AgCo3InBi (P-6m2)

This crystal was modelled from AgCu3InBi (P-6m2; itself made from Cu2In by substitution) by replacing Cu by Co.

Quantum ESPRESSO relaxed the cell in PBE, with GBRV 1.5 ultrasoft PBE pseudopotentials, cutoffs of 50 Ry for the orbitals and 400 Ry for the density, and Gaussian smearing of 0.1 eV. A copy was also relaxed with the machine-learned potential PET-OMat-S.

Computing times, on virtual CPUs of a shared server
Method | k-points | One run
PBE (Quantum ESPRESSO) | 9×9×6 | 2.8 min on 8 CPUs
PET-OMat-S | n/a | under 1 s on 1 CPU
One run is the wall time to compute the 6-atom cell from scratch, at fixed geometry with those k-points, plus any analysis of its bands, orbitals and charges, which differs between methods.

A machine-learned potential finds that this structure, once disturbed, distorts and gains at least 151 meV per atom. The density of states is a broadened average over interpolated bands, and can be 20% or more from the value at the Fermi level itself. The spins were started parallel, and another order may lie lower.

The crystal is hexagonal (P-6m2). Its primitive cell in extended XYZ format, in Å:
6
Lattice="4.5212 0 0 -2.2606 3.9155 0 0 0 5.5614" pbc="T T T"
Co 2.261 1.305 4.11
Co 2.261 1.305 1.452
Co 0 2.61 0
Ag 0 0 2.781
In 0 2.61 2.781
Bi 0 0 0

Property | PBE | PET-OMat-S
Formation energy (eV/atom) | 0.504 | 0.476
Spin moment per atom (μB) | 0.59 | n/a
Volume per atom (Å³) | 16.41 | 16.52
Density of states at E_F (states/eV per atom) | 1.16 | n/a

It has no band gap in PBE, and the states at the Fermi level are mainly Co d. In VASP, PBE gives a density of states at E_F of 1.00 states/eV per atom.

At 0 K, PET-OMat-S finds it unstable, with imaginary vibration at the zone centre (down to 40i cm⁻¹). In PBE it is unstable against its elements.